Relaxed structures from a DFT study of Au on Ga's site in Ga2O3 (R-3c)

They can include metastable forms and reference structures, such as a clean host or a free molecule. Learned potentials proposed many of the starting structures, and made any amorphous part.

A periodic cell (AuGa31O48, atomic moments summing to 1.9 μB), relaxed in r2SCAN:
80
Lattice="-4.9855 -8.6352 0 -9.971 0 0 -4.9855 -2.8784 -8.9624" pbc="T T T"
Ga -14.953 -8.637 -8.673
Ga -9.98 -8.598 -8.694
Ga -12.426 -4.327 -8.694
Ga -7.503 -4.349 -8.695
O -8.886 -9.922 -7.887
O -9.206 -7.048 -7.851
O -11.47 -5.772 -7.853
O -14.118 -4.613 -7.885
O -9.23 -4.45 -7.851
O -6.904 -2.738 -7.888
O -14.005 -10.067 -7.84
O -11.7 -8.77 -7.841
O -16.665 -8.738 -7.842
O -14.189 -7.101 -7.84
O -6.492 -5.752 -7.844
O -11.712 -2.749 -7.842
Ga -12.454 -7.2 -7.019
Ga -7.477 -7.189 -7.019
Ga -9.973 -2.884 -7.019
Au -4.984 -2.88 -7.022
Ga -12.502 -10.06 -6.433
Ga -17.41 -10.044 -6.435
Ga -14.944 -5.803 -6.433
Ga -9.969 -5.759 -6.435
O -15.695 -10.204 -5.597
O -13.228 -8.498 -5.595
O -8.234 -8.5 -5.598
O -15.939 -7.211 -5.596
O -10.949 -7.192 -5.602
O -13.21 -5.892 -5.597
O -8.236 -5.891 -5.604
O -10.722 -4.195 -5.604
O -8.462 -2.885 -5.597
O -10.809 -10.156 -5.507
O -5.741 -4.288 -5.511
O -13.358 -2.83 -5.51
Ga -14.954 -8.637 -4.764
Ga -9.963 -8.61 -4.762
Ga -12.443 -4.336 -4.762
Ga -7.501 -4.328 -4.761
Ga -12.465 -7.198 -4.186
Ga -7.473 -7.2 -4.187
Ga -9.968 -2.876 -4.187
Ga -4.984 -2.878 -4.167
O -6.493 -8.636 -3.358
O -14.197 -7.326 -3.357
O -9.212 -7.318 -3.366
O -11.7 -5.63 -3.366
O -8.994 -4.322 -3.367
O -3.996 -4.315 -3.359
O -6.721 -3.016 -3.357
O -9.215 -1.308 -3.357
O -4.233 -1.305 -3.356
O -11.491 -8.623 -3.341
O -6.726 -5.643 -3.343
O -11.689 -3.005 -3.343
Ga -9.969 -5.758 -2.54
Ga -4.977 -5.759 -2.543
Ga -7.48 -1.445 -2.543
Ga -2.492 -1.434 -2.543
Ga -9.977 -8.636 -1.953
Ga -12.457 -4.313 -1.954
Ga -7.473 -4.327 -1.954
Ga -14.955 -8.636 -1.937
O -8.248 -8.767 -1.152
O -13.434 -5.744 -1.151
O -8.226 -2.766 -1.153
O -13.22 -8.768 -1.109
O -10.723 -7.067 -1.127
O -5.739 -7.071 -1.109
O -8.46 -5.759 -1.128
O -10.722 -4.454 -1.129
O -5.737 -4.446 -1.13
O -3.252 -2.753 -1.129
O -10.949 -1.44 -1.109
O -5.962 -1.445 -1.128
Ga -12.453 -7.18 -0.318
Ga -7.495 -7.199 -0.318
Ga -9.958 -2.898 -0.317
Ga -4.984 -2.881 -0.302

A periodic cell (AuGa31O48, charge +2), relaxed in r2SCAN:
80
Lattice="-4.9855 -8.6352 0 -9.971 0 0 -4.9855 -2.8784 -8.9624" pbc="T T T"
Ga -14.955 -8.635 -8.685
Ga -10 -8.604 -8.699
Ga -7.489 -4.361 -8.701
Ga -12.421 -4.306 -8.7
O -13.972 -10.088 -7.86
O -16.704 -8.756 -7.862
O -14.189 -7.055 -7.861
O -9.222 -7.067 -7.851
O -11.479 -5.749 -7.854
O -9.207 -4.453 -7.851
O -9 -10.045 -7.825
O -11.715 -8.78 -7.843
O -6.476 -5.756 -7.843
O -14.167 -4.453 -7.824
O -6.739 -2.774 -7.829
O -11.718 -2.731 -7.84
Ga -12.442 -7.187 -7.027
Ga -7.493 -7.182 -7.025
Ga -9.972 -2.9 -7.026
Au -4.984 -2.88 -6.853
Ga -17.366 -10.016 -6.44
Ga -12.554 -10.034 -6.44
Ga -14.946 -5.856 -6.439
Ga -9.969 -5.758 -6.434
O -15.682 -10.203 -5.606
O -10.779 -10.199 -5.576
O -13.236 -8.483 -5.605
O -8.234 -8.511 -5.611
O -15.947 -7.222 -5.604
O -10.949 -7.199 -5.609
O -13.22 -5.884 -5.611
O -8.231 -5.886 -5.608
O -10.73 -4.19 -5.609
O -5.717 -4.233 -5.572
O -8.453 -2.88 -5.61
O -13.42 -2.833 -5.568
Ga -9.939 -8.586 -4.755
Ga -12.434 -4.368 -4.753
Ga -7.534 -4.319 -4.752
Ga -14.955 -8.636 -4.748
Ga -12.462 -7.209 -4.188
Ga -7.465 -7.19 -4.187
Ga -9.979 -2.87 -4.187
Ga -4.979 -2.88 -3.991
O -11.467 -8.654 -3.391
O -6.495 -8.63 -3.356
O -14.192 -7.329 -3.355
O -9.197 -7.321 -3.358
O -11.71 -5.642 -3.357
O -6.712 -5.608 -3.387
O -9 -4.305 -3.358
O -3.996 -4.343 -3.359
O -11.725 -3.01 -3.388
O -6.741 -3.001 -3.361
O -9.219 -1.309 -3.356
O -4.211 -1.293 -3.36
Ga -9.968 -5.756 -2.549
Ga -4.992 -5.78 -2.535
Ga -7.49 -1.42 -2.535
Ga -2.468 -1.438 -2.536
Ga -14.955 -8.635 -1.941
Ga -9.95 -8.633 -1.939
Ga -12.468 -4.336 -1.939
Ga -7.489 -4.304 -1.94
O -13.217 -8.758 -1.114
O -8.215 -8.769 -1.108
O -10.709 -7.072 -1.132
O -5.748 -7.071 -1.114
O -13.454 -5.771 -1.105
O -8.464 -5.741 -1.133
O -10.735 -4.464 -1.133
O -5.745 -4.441 -1.142
O -3.252 -2.761 -1.14
O -8.239 -2.732 -1.109
O -10.945 -1.445 -1.115
O -5.955 -1.439 -1.14
Ga -12.432 -7.196 -0.339
Ga -7.493 -7.17 -0.339
Ga -9.985 -2.906 -0.34
Ga -4.984 -2.88 -0.3

A periodic cell (AuGa31O48, charge -2), relaxed in r2SCAN:
80
Lattice="-4.9855 -8.6352 0 -9.971 0 0 -4.9855 -2.8784 -8.9624" pbc="T T T"
Ga -14.946 -8.636 -8.658
Ga -9.979 -8.589 -8.665
Ga -7.504 -4.359 -8.667
Ga -12.407 -4.327 -8.663
O -14.044 -10.037 -7.811
O -8.772 -9.744 -7.847
O -11.702 -8.761 -7.832
O -16.608 -8.719 -7.81
O -14.188 -7.152 -7.811
O -9.185 -7.025 -7.838
O -11.451 -5.796 -7.839
O -6.489 -5.762 -7.833
O -14.013 -4.786 -7.845
O -9.252 -4.449 -7.838
O -11.696 -2.746 -7.831
O -7.102 -2.738 -7.846
Au -4.978 -2.867 -7.729
Ga -12.473 -7.204 -6.997
Ga -7.453 -7.209 -6.999
Ga -9.961 -2.861 -6.998
Ga -17.481 -10.096 -6.395
Ga -12.416 -10.1 -6.395
Ga -9.962 -5.759 -6.427
Ga -14.947 -5.711 -6.396
O -15.717 -10.202 -5.568
O -13.209 -8.523 -5.568
O -8.209 -8.484 -5.559
O -15.916 -7.188 -5.568
O -10.939 -7.188 -5.588
O -13.199 -5.916 -5.559
O -8.235 -5.891 -5.59
O -10.714 -4.2 -5.589
O -8.481 -2.877 -5.558
O -10.789 -10.124 -5.478
O -5.77 -4.292 -5.48
O -13.327 -2.857 -5.474
Ga -14.947 -8.637 -4.758
Ga -9.963 -8.627 -4.76
Ga -12.446 -4.324 -4.76
Ga -7.478 -4.326 -4.761
Ga -4.977 -2.88 -4.381
Ga -12.462 -7.201 -4.172
Ga -7.462 -7.204 -4.173
Ga -9.962 -2.871 -4.172
O -9.21 -7.315 -3.358
O -11.686 -5.629 -3.358
O -8.989 -4.329 -3.358
O -3.993 -4.301 -3.356
O -6.698 -3.019 -3.353
O -4.238 -1.316 -3.354
O -11.494 -8.606 -3.304
O -6.483 -8.638 -3.336
O -14.194 -7.329 -3.336
O -6.732 -5.66 -3.306
O -11.66 -3.007 -3.303
O -9.209 -1.304 -3.333
Ga -4.964 -5.739 -2.551
Ga -9.961 -5.759 -2.523
Ga -7.46 -1.461 -2.547
Ga -2.506 -1.439 -2.55
Ga -9.979 -8.648 -1.959
Ga -12.453 -4.3 -1.96
Ga -7.454 -4.331 -1.959
Ga -14.949 -8.636 -1.881
O -8.254 -8.769 -1.17
O -13.422 -5.733 -1.169
O -8.212 -2.777 -1.169
O -13.182 -8.757 -1.105
O -10.718 -7.068 -1.121
O -5.759 -7.048 -1.108
O -8.453 -5.761 -1.12
O -10.715 -4.453 -1.121
O -5.726 -4.445 -1.111
O -3.25 -2.75 -1.11
O -10.95 -1.471 -1.105
O -5.957 -1.45 -1.108
Ga -7.523 -7.212 -0.274
Ga -12.438 -7.145 -0.275
Ga -9.925 -2.919 -0.274
Ga -4.978 -2.881 -0.287

A periodic cell (AuGa31O48, charge -1, atomic moments summing to 1 μB), relaxed in r2SCAN:
80
Lattice="-4.9855 -8.6352 0 -9.971 0 0 -4.9855 -2.8784 -8.9624" pbc="T T T"
Ga -14.973 -8.62 -8.666
Ga -9.984 -8.607 -8.688
Ga -12.399 -4.329 -8.696
Ga -7.517 -4.34 -8.682
O -8.849 -9.9 -7.9
O -11.462 -5.789 -7.853
O -14.05 -4.675 -7.891
O -7.092 -2.717 -7.878
O -14.065 -10.02 -7.821
O -11.704 -8.764 -7.842
O -16.669 -8.736 -7.832
O -14.19 -7.107 -7.832
O -9.201 -7.053 -7.85
O -6.491 -5.751 -7.845
O -9.257 -4.456 -7.848
O -11.707 -2.753 -7.838
Au -4.993 -2.898 -7.24
Ga -12.459 -7.204 -7.014
Ga -7.469 -7.195 -7.015
Ga -9.969 -2.868 -7.012
Ga -17.452 -10.088 -6.409
Ga -12.482 -10.078 -6.429
Ga -14.935 -5.78 -6.431
Ga -9.968 -5.757 -6.434
O -15.705 -10.204 -5.581
O -13.221 -8.505 -5.587
O -8.231 -8.494 -5.595
O -15.929 -7.204 -5.591
O -10.947 -7.188 -5.599
O -13.202 -5.897 -5.583
O -8.231 -5.888 -5.607
O -10.715 -4.199 -5.593
O -8.478 -2.878 -5.573
O -10.797 -10.142 -5.521
O -5.741 -4.276 -5.547
O -13.288 -2.808 -5.389
Ga -14.954 -8.641 -4.768
Ga -9.969 -8.621 -4.772
Ga -7.479 -4.321 -4.779
Ga -12.434 -4.326 -4.747
Ga -4.957 -2.871 -4.279
Ga -12.467 -7.196 -4.184
Ga -7.473 -7.202 -4.19
Ga -9.965 -2.876 -4.178
O -6.492 -8.637 -3.355
O -9.216 -7.312 -3.377
O -11.696 -5.63 -3.36
O -8.984 -4.33 -3.37
O -6.697 -3.022 -3.375
O -4.249 -1.299 -3.351
O -11.501 -8.617 -3.332
O -14.2 -7.327 -3.349
O -6.72 -5.649 -3.345
O -3.999 -4.312 -3.35
O -11.647 -3.007 -3.278
O -9.212 -1.305 -3.348
Ga -7.471 -1.462 -2.555
Ga -2.506 -1.435 -2.551
Ga -9.963 -5.757 -2.536
Ga -4.971 -5.75 -2.544
Ga -9.986 -8.64 -1.967
Ga -12.456 -4.306 -1.951
Ga -7.464 -4.336 -1.969
Ga -14.955 -8.635 -1.923
O -8.265 -8.768 -1.181
O -13.43 -5.742 -1.158
O -8.218 -2.777 -1.176
O -13.213 -8.77 -1.105
O -10.726 -7.067 -1.134
O -5.75 -7.073 -1.099
O -8.46 -5.76 -1.13
O -10.719 -4.454 -1.117
O -5.736 -4.452 -1.127
O -3.253 -2.75 -1.116
O -5.963 -1.453 -1.128
O -10.95 -1.429 -1.086
Ga -12.446 -7.176 -0.311
Ga -7.527 -7.211 -0.301
Ga -9.944 -2.891 -0.314
Ga -4.983 -2.889 -0.3

A periodic cell (AuGa31O48, charge +1, atomic moments summing to 0.9 μB), relaxed in r2SCAN:
80
Lattice="-4.9855 -8.6352 0 -9.971 0 0 -4.9855 -2.8784 -8.9624" pbc="T T T"
Ga -14.968 -8.627 -8.68
Ga -10 -8.613 -8.698
Ga -12.42 -4.314 -8.701
Ga -7.51 -4.346 -8.694
O -8.967 -10.028 -7.854
O -14.19 -7.059 -7.856
O -9.22 -7.069 -7.851
O -11.481 -5.759 -7.854
O -14.149 -4.49 -7.855
O -9.234 -4.456 -7.851
O -6.907 -2.735 -7.881
O -14.023 -10.06 -7.849
O -16.704 -8.759 -7.849
O -11.715 -8.768 -7.847
O -6.485 -5.752 -7.845
O -11.722 -2.743 -7.832
Ga -12.447 -7.193 -7.023
Ga -7.488 -7.187 -7.026
Ga -9.975 -2.891 -7.019
Au -4.975 -2.887 -6.922
Ga -12.537 -10.053 -6.461
Ga -17.39 -10.048 -6.414
Ga -14.938 -5.84 -6.44
Ga -9.966 -5.758 -6.435
O -15.682 -10.206 -5.593
O -10.763 -10.193 -5.601
O -13.226 -8.495 -5.606
O -8.232 -8.505 -5.611
O -15.937 -7.219 -5.605
O -10.945 -7.198 -5.609
O -13.21 -5.884 -5.603
O -8.224 -5.883 -5.613
O -10.714 -4.197 -5.597
O -5.71 -4.236 -5.591
O -8.456 -2.877 -5.599
O -13.328 -2.814 -5.438
Ga -14.949 -8.64 -4.756
Ga -9.945 -8.602 -4.769
Ga -7.507 -4.313 -4.767
Ga -12.422 -4.35 -4.742
Ga -12.46 -7.206 -4.191
Ga -7.468 -7.194 -4.192
Ga -9.969 -2.874 -4.18
Ga -4.945 -2.878 -4.079
O -11.474 -8.652 -3.388
O -6.492 -8.633 -3.362
O -14.191 -7.33 -3.358
O -9.205 -7.314 -3.373
O -11.704 -5.642 -3.356
O -6.709 -5.617 -3.387
O -8.986 -4.314 -3.359
O -6.711 -3.008 -3.377
O -9.211 -1.309 -3.353
O -4.224 -1.288 -3.356
O -3.995 -4.341 -3.345
O -11.682 -3.015 -3.324
Ga -9.964 -5.758 -2.544
Ga -4.985 -5.776 -2.535
Ga -7.479 -1.439 -2.544
Ga -2.478 -1.436 -2.538
Ga -9.971 -8.634 -1.954
Ga -14.954 -8.637 -1.94
Ga -12.463 -4.329 -1.935
Ga -7.481 -4.318 -1.95
O -13.214 -8.764 -1.118
O -8.246 -8.772 -1.149
O -10.723 -7.072 -1.136
O -5.75 -7.072 -1.119
O -13.448 -5.766 -1.113
O -8.462 -5.754 -1.133
O -10.729 -4.462 -1.121
O -5.745 -4.446 -1.139
O -3.256 -2.76 -1.128
O -8.235 -2.747 -1.13
O -10.95 -1.432 -1.104
O -5.963 -1.445 -1.139
Ga -12.442 -7.197 -0.321
Ga -7.506 -7.199 -0.329
Ga -9.98 -2.89 -0.332
Ga -4.989 -2.885 -0.301

A periodic cell (AuGa75O114, atomic moments summing to 1.9 μB), relaxed in r2SCAN:
190
Lattice="7.4783 10.0743 4.4812 12.4638 -1.4392 -4.4812 -4.9855 11.5135 -4.4812" pbc="T T T"
O 8.313 8.342 -7.882
O 5.561 10.219 -7.883
O 8.561 11.663 -7.883
Au 7.478 10.075 -7.024
Ga 7.487 7.15 -6.428
Ga 4.941 11.53 -6.428
Ga 10.007 11.544 -6.428
O 9.216 4.443 -5.599
O 6.492 5.738 -5.6
O 11.485 5.761 -5.603
O 4.223 7.061 -5.598
O 9.224 7.063 -5.596
O 1.739 8.761 -5.603
O 11.716 8.762 -5.598
O 3.997 10.069 -5.595
O 1.733 11.385 -5.599
O 11.727 11.389 -5.6
O 4.215 13.097 -5.6
O 9.214 13.092 -5.596
O 6.496 14.401 -5.597
O 11.486 14.396 -5.599
O 9.211 15.702 -5.604
O 6.725 8.673 -5.503
O 9.069 10.123 -5.502
O 6.641 11.428 -5.502
Ga 7.48 4.311 -4.773
Ga 12.465 4.332 -4.778
Ga 0.012 8.627 -4.779
Ga 4.961 8.625 -4.752
Ga 9.992 8.62 -4.752
Ga 2.486 12.955 -4.773
Ga 7.482 12.98 -4.752
Ga 12.469 12.958 -4.773
Ga 9.958 17.265 -4.778
Ga 12.449 1.481 -4.209
Ga 4.985 5.753 -4.185
Ga 9.968 5.753 -4.187
Ga -2.449 10.067 -4.21
Ga 2.49 10.079 -4.187
Ga 12.468 10.077 -4.185
Ga 4.981 14.395 -4.185
Ga 9.976 14.392 -4.187
Ga 12.436 18.676 -4.209
Ga 7.478 10.075 -4.144
O 8.416 0.023 -3.352
O 10.727 1.311 -3.352
O 8.232 3.012 -3.361
O 13.221 3.034 -3.367
O 5.967 4.316 -3.361
O 10.949 4.319 -3.363
O 3.249 5.63 -3.361
O 8.232 5.63 -3.361
O 13.219 5.637 -3.362
O 0.765 7.323 -3.362
O 10.726 7.321 -3.355
O -1.49 8.622 -3.367
O 3.47 8.639 -3.355
O 13.443 8.635 -3.361
O 0.759 9.947 -3.363
O -1.736 11.644 -3.353
O 3.251 11.645 -3.361
O 13.221 11.645 -3.36
O 0.984 12.954 -3.361
O 10.951 12.95 -3.361
O -1.696 14.289 -3.352
O 3.247 14.264 -3.36
O 8.24 14.265 -3.355
O 13.219 14.259 -3.361
O 15.715 15.913 -3.352
O 5.743 15.96 -3.361
O 10.728 15.958 -3.363
O 8.451 17.265 -3.362
O 13.444 17.269 -3.354
O 10.705 18.569 -3.366
O 5.731 7.314 -3.338
O 8.467 8.635 -3.341
O 5.738 9.939 -3.34
O 10.744 9.942 -3.338
O 8.231 11.651 -3.34
O 5.961 12.969 -3.338
Ga 4.983 2.885 -2.534
Ga 9.97 2.883 -2.534
Ga 14.957 2.888 -2.54
Ga -2.484 7.191 -2.54
Ga 2.496 7.197 -2.531
Ga 7.477 7.195 -2.53
Ga 12.462 7.199 -2.531
Ga 0.005 11.513 -2.534
Ga 4.985 11.517 -2.529
Ga 9.973 11.513 -2.53
Ga 14.953 11.508 -2.534
Ga 2.5 15.831 -2.534
Ga 7.477 15.829 -2.531
Ga 12.461 15.828 -2.535
Ga 9.963 20.145 -2.539
Ga 2.499 4.329 -1.954
Ga 12.46 4.323 -1.951
Ga 0.006 8.636 -1.951
Ga 14.944 8.635 -1.954
Ga 4.992 17.26 -1.953
Ga 9.969 17.265 -1.951
Ga 4.987 0.003 -1.948
Ga 7.479 4.321 -1.947
Ga 4.988 8.636 -1.932
Ga 9.97 8.637 -1.932
Ga 2.495 12.951 -1.947
Ga 7.478 12.951 -1.932
Ga 12.461 12.952 -1.947
Ga 17.447 12.953 -1.948
Ga 0.002 17.269 -1.948
O 4.237 1.574 -1.119
O 1.517 2.899 -1.15
O 6.498 2.883 -1.119
O -0.756 4.199 -1.125
O 4.234 4.196 -1.124
O 9.214 4.192 -1.121
O 1.738 5.893 -1.122
O 6.723 5.887 -1.118
O 11.706 5.886 -1.123
O 16.684 5.881 -1.125
O 4.004 7.199 -1.115
O 8.99 7.196 -1.114
O 13.97 7.194 -1.122
O 1.737 8.508 -1.123
O 6.724 8.506 -1.111
O 11.706 8.504 -1.115
O 16.673 8.5 -1.15
O 4.229 10.205 -1.114
O 9.214 10.206 -1.112
O 14.192 10.204 -1.124
O 1.516 11.513 -1.121
O 6.497 11.512 -1.111
O 11.482 11.515 -1.117
O 16.461 11.518 -1.119
O 4.229 12.822 -1.117
O 9.216 12.823 -1.114
O 14.197 12.822 -1.12
O 1.74 14.519 -1.12
O 6.725 14.521 -1.115
O 11.705 14.519 -1.121
O 4.009 15.824 -1.123
O 8.992 15.83 -1.123
O 1.737 17.132 -1.12
O 6.727 17.136 -1.122
O 4.244 18.825 -1.15
O 6.507 20.144 -1.125
Ga 2.504 1.462 -0.312
Ga 4.987 5.761 -0.295
Ga 9.972 5.758 -0.295
Ga 2.493 10.074 -0.295
Ga 7.478 10.075 -0.285
Ga 12.46 10.074 -0.295
Ga 17.424 10.073 -0.312
Ga 4.989 14.389 -0.295
Ga 9.97 14.393 -0.295
Ga 2.507 18.689 -0.312
Ga 5.003 2.891 0.295
Ga 2.491 7.199 0.295
Ga 7.479 7.194 0.298
Ga 12.463 7.194 0.295
Ga 4.983 11.515 0.298
Ga 9.973 11.516 0.298
Ga 14.938 11.523 0.295
Ga 2.495 15.81 0.295
Ga 7.481 15.832 0.295
O 5.752 4.458 1.121
O 3.476 5.763 1.12
O 8.46 5.753 1.117
O 5.743 7.072 1.125
O 10.731 7.065 1.113
O 3.245 8.764 1.113
O 8.231 8.764 1.126
O 13.214 8.765 1.12
O 5.967 10.078 1.126
O 10.947 10.073 1.125
O 3.245 11.385 1.117
O 8.237 11.382 1.126
O 13.206 11.389 1.121
O 5.745 13.08 1.125
O 10.73 13.086 1.117
O 3.477 14.378 1.12
O 8.46 14.396 1.113
O 5.746 15.697 1.12
Ga 4.982 8.641 1.939
Ga 9.969 8.629 1.939
Ga 7.485 12.954 1.939
Ga 7.478 10.075 2.545
O 6.498 8.634 3.373
O 9.217 9.945 3.373
O 6.72 11.645 3.373

A periodic cell (AuGa75O114, charge +2), relaxed in r2SCAN:
190
Lattice="7.4783 10.0743 4.4812 12.4638 -1.4392 -4.4812 -4.9855 11.5135 -4.4812" pbc="T T T"
O 8.268 8.503 -7.826
O 5.723 10.176 -7.827
O 8.443 11.544 -7.827
Au 7.478 10.074 -6.874
Ga 7.488 7.097 -6.444
Ga 4.895 11.555 -6.444
Ga 10.052 11.571 -6.444
O 9.21 4.457 -5.61
O 6.492 5.735 -5.599
O 11.48 5.767 -5.605
O 4.235 7.068 -5.607
O 9.208 7.071 -5.606
O 6.746 8.722 -5.578
O 1.747 8.763 -5.605
O 11.703 8.768 -5.608
O 4.013 10.077 -5.606
O 9.014 10.116 -5.577
O 1.748 11.383 -5.61
O 6.673 11.386 -5.579
O 11.73 11.39 -5.599
O 4.213 13.099 -5.599
O 9.214 13.074 -5.606
O 6.497 14.386 -5.608
O 11.477 14.382 -5.61
O 9.208 15.693 -5.605
Ga 7.479 4.301 -4.768
Ga 12.463 4.33 -4.785
Ga 0.011 8.63 -4.784
Ga 2.478 12.96 -4.768
Ga 12.478 12.961 -4.768
Ga 9.961 17.263 -4.784
Ga 4.925 8.633 -4.746
Ga 10.004 8.583 -4.746
Ga 7.507 13.007 -4.747
Ga 12.429 1.475 -4.221
Ga 9.968 5.74 -4.187
Ga 4.983 5.752 -4.185
Ga -2.445 10.087 -4.221
Ga 2.479 10.086 -4.187
Ga 12.47 10.074 -4.185
Ga 4.982 14.397 -4.185
Ga 9.987 14.398 -4.187
Ga 12.45 18.662 -4.221
Ga 7.479 10.074 -3.98
O 8.465 -0.021 -3.378
O 10.713 1.293 -3.359
O 8.233 2.999 -3.363
O 13.21 3.006 -3.367
O 5.967 4.319 -3.36
O 10.952 4.311 -3.367
O 3.25 5.632 -3.361
O 8.234 5.621 -3.364
O 13.216 5.625 -3.364
O 0.757 7.33 -3.364
O 5.752 7.342 -3.386
O 10.722 7.315 -3.356
O -1.509 8.644 -3.367
O 3.468 8.645 -3.356
O 8.465 8.614 -3.358
O 13.44 8.634 -3.361
O 0.75 9.948 -3.367
O 10.708 9.945 -3.386
O 5.722 9.95 -3.359
O 3.244 11.647 -3.364
O 13.218 11.643 -3.36
O -1.744 11.663 -3.358
O 8.249 11.658 -3.358
O 5.975 12.936 -3.386
O 0.974 12.959 -3.363
O 10.957 12.955 -3.364
O -1.758 14.268 -3.378
O 3.25 14.261 -3.36
O 8.246 14.262 -3.356
O 13.229 14.265 -3.363
O 5.745 15.957 -3.361
O 10.733 15.964 -3.367
O 15.729 15.976 -3.378
O 8.463 17.267 -3.364
O 13.466 17.266 -3.358
O 10.734 18.573 -3.366
Ga 4.988 2.881 -2.542
Ga 9.967 2.889 -2.538
Ga 14.944 2.899 -2.544
Ga -2.468 7.197 -2.544
Ga 2.489 7.195 -2.533
Ga 7.475 7.171 -2.519
Ga 12.467 7.193 -2.533
Ga 0.011 11.512 -2.538
Ga 4.966 11.529 -2.519
Ga 9.995 11.523 -2.519
Ga 14.953 11.514 -2.542
Ga 2.494 15.828 -2.542
Ga 7.479 15.835 -2.533
Ga 12.457 15.822 -2.538
Ga 9.959 20.127 -2.543
Ga 4.999 -0.002 -1.961
Ga 12.456 4.322 -1.952
Ga 0.008 8.64 -1.952
Ga 17.445 12.965 -1.961
Ga -0.009 17.26 -1.961
Ga 9.971 17.261 -1.952
Ga 2.492 4.32 -1.947
Ga 7.478 4.312 -1.944
Ga 4.979 8.633 -1.922
Ga 9.976 8.63 -1.921
Ga 14.955 8.633 -1.947
Ga 2.489 12.955 -1.944
Ga 7.48 12.96 -1.922
Ga 12.468 12.955 -1.944
Ga 4.988 17.27 -1.947
O 4.246 1.566 -1.129
O 1.504 2.871 -1.112
O 6.495 2.881 -1.122
O -0.761 4.193 -1.128
O 4.224 4.184 -1.119
O 9.216 4.188 -1.122
O 1.735 5.887 -1.122
O 6.719 5.886 -1.124
O 11.705 5.887 -1.121
O 16.691 5.879 -1.128
O 4.005 7.193 -1.124
O 8.987 7.194 -1.116
O 13.976 7.194 -1.122
O 1.738 8.507 -1.121
O 6.724 8.51 -1.129
O 11.71 8.506 -1.124
O 16.704 8.502 -1.112
O 4.23 10.208 -1.117
O 9.209 10.203 -1.13
O 14.207 10.201 -1.119
O 1.512 11.512 -1.122
O 6.501 11.509 -1.129
O 11.485 11.51 -1.124
O 16.462 11.529 -1.129
O 4.231 12.826 -1.124
O 9.218 12.821 -1.117
O 14.199 12.819 -1.122
O 1.741 14.523 -1.122
O 6.72 14.523 -1.124
O 11.707 14.522 -1.122
O 4.004 15.837 -1.119
O 8.991 15.829 -1.121
O 1.726 17.127 -1.129
O 6.723 17.142 -1.122
O 4.227 18.85 -1.112
O 6.505 20.151 -1.128
Ga 2.523 1.441 -0.344
Ga 4.981 5.754 -0.301
Ga 9.971 5.754 -0.292
Ga 2.491 10.075 -0.292
Ga 7.478 10.074 -0.284
Ga 12.469 10.072 -0.301
Ga 17.433 10.099 -0.344
Ga 4.985 14.397 -0.301
Ga 9.973 14.393 -0.292
Ga 2.479 18.682 -0.344
Ga 4.989 2.887 0.286
Ga 2.487 7.2 0.293
Ga 7.478 7.192 0.298
Ga 12.463 7.189 0.294
Ga 4.982 11.516 0.298
Ga 9.975 11.516 0.298
Ga 14.947 11.512 0.286
Ga 2.499 15.824 0.286
Ga 7.484 15.834 0.293
O 5.739 4.448 1.116
O 3.47 5.761 1.114
O 8.46 5.758 1.125
O 5.742 7.066 1.117
O 10.726 7.064 1.121
O 3.248 8.767 1.121
O 8.232 8.764 1.124
O 13.218 8.76 1.115
O 5.967 10.077 1.124
O 10.952 10.075 1.117
O 3.25 11.383 1.125
O 8.236 11.382 1.124
O 13.22 11.381 1.116
O 5.741 13.082 1.117
O 10.726 13.082 1.125
O 3.475 14.393 1.116
O 8.461 14.392 1.121
O 5.747 15.702 1.114
Ga 4.985 8.633 1.928
Ga 9.974 8.636 1.928
Ga 7.476 12.955 1.928
Ga 7.478 10.074 2.532
O 6.503 8.634 3.371
O 9.213 9.95 3.371
O 6.718 11.639 3.371
